Relaxed structures: CsNa2P

In CsNa2P, every P atom was replaced by As or Sb. Each began in the structure of CsNa2P, and the atoms and the lattice relaxed within its symmetry.

CsNa2P (R3m), relaxed in MS-B86bl (VASP):
{"group": "R3m", "cell": {"a": 5.058, "c": 19.908}, "sites": [["Cs", "3a", 0, 0, 0.9998], ["Na", "3a", 0, 0, 0.531], ["Na", "3a", 0, 0, 0.8226], ["P", "3a", 0, 0, 0.1916]]}

CsNa2P (R3m), relaxed in LDA (SIESTA):
{"group": "R3m", "cell": {"a": 4.883, "c": 18.568}, "sites": [["Cs", "3a", 0, 0, 0.9993], ["Na", "3a", 0, 0, 0.5307], ["Na", "3a", 0, 0, 0.8189], ["P", "3a", 0, 0, 0.1961]]}

CsNa2As (R3m), relaxed in MS-B86bl (VASP):
{"group": "R3m", "cell": {"a": 5.181, "c": 20.215}, "sites": [["As", "3a", 0, 0, 0.8079], ["Cs", "3a", 0, 0, 0.0002], ["Na", "3a", 0, 0, 0.177], ["Na", "3a", 0, 0, 0.4699]]}

CsNa2As (R3m), relaxed in LDA (SIESTA):
{"group": "R3m", "cell": {"a": 4.995, "c": 18.817}, "sites": [["As", "3a", 0, 0, 0.8034], ["Cs", "3a", 0, 0, 0.0005], ["Na", "3a", 0, 0, 0.1811], ["Na", "3a", 0, 0, 0.47]]}

CsNa2Sb (R3m), relaxed in LDA (SIESTA):
{"group": "R3m", "cell": {"a": 5.279, "c": 19.359}, "sites": [["Cs", "3a", 0, 0, 0.0008], ["Na", "3a", 0, 0, 0.1807], ["Na", "3a", 0, 0, 0.4722], ["Sb", "3a", 0, 0, 0.8013]]}

CsNa2As (R3m), held on the lattice of CsNa2P, relaxed in r2SCAN (VASP):
{"group": "R3m", "cell": {"a": 4.979, "c": 19.524}, "sites": [["As", "3a", 0, 0, 0.8055], ["Cs", "3a", 0, 0, 0.001], ["Na", "3a", 0, 0, 0.1806], ["Na", "3a", 0, 0, 0.4679]]}

CsNa2As (R3m), held on the lattice of CsNa2P, relaxed in PBEsol (Quantum ESPRESSO):
{"group": "R3m", "cell": {"a": 4.964, "c": 19.097}, "sites": [["As", "3a", 0, 0, 0.1966], ["Cs", "3a", 0, 0, 0.9988], ["Na", "3a", 0, 0, 0.533], ["Na", "3a", 0, 0, 0.8165]]}

CsNa2As (R3m), held on the lattice of CsNa2P, relaxed in MS-B86bl (VASP):
{"group": "R3m", "cell": {"a": 5.059, "c": 19.909}, "sites": [["As", "3a", 0, 0, 0.1947], ["Cs", "3a", 0, 0, 0.9998], ["Na", "3a", 0, 0, 0.5312], ["Na", "3a", 0, 0, 0.8194]]}

CsNa2As (R3m), held on the lattice of CsNa2P, relaxed in LDA (SIESTA):
{"group": "R3m", "cell": {"a": 4.883, "c": 18.569}, "sites": [["As", "3a", 0, 0, 0.1977], ["Cs", "3a", 0, 0, 0.9992], ["Na", "3a", 0, 0, 0.532], ["Na", "3a", 0, 0, 0.8161]]}
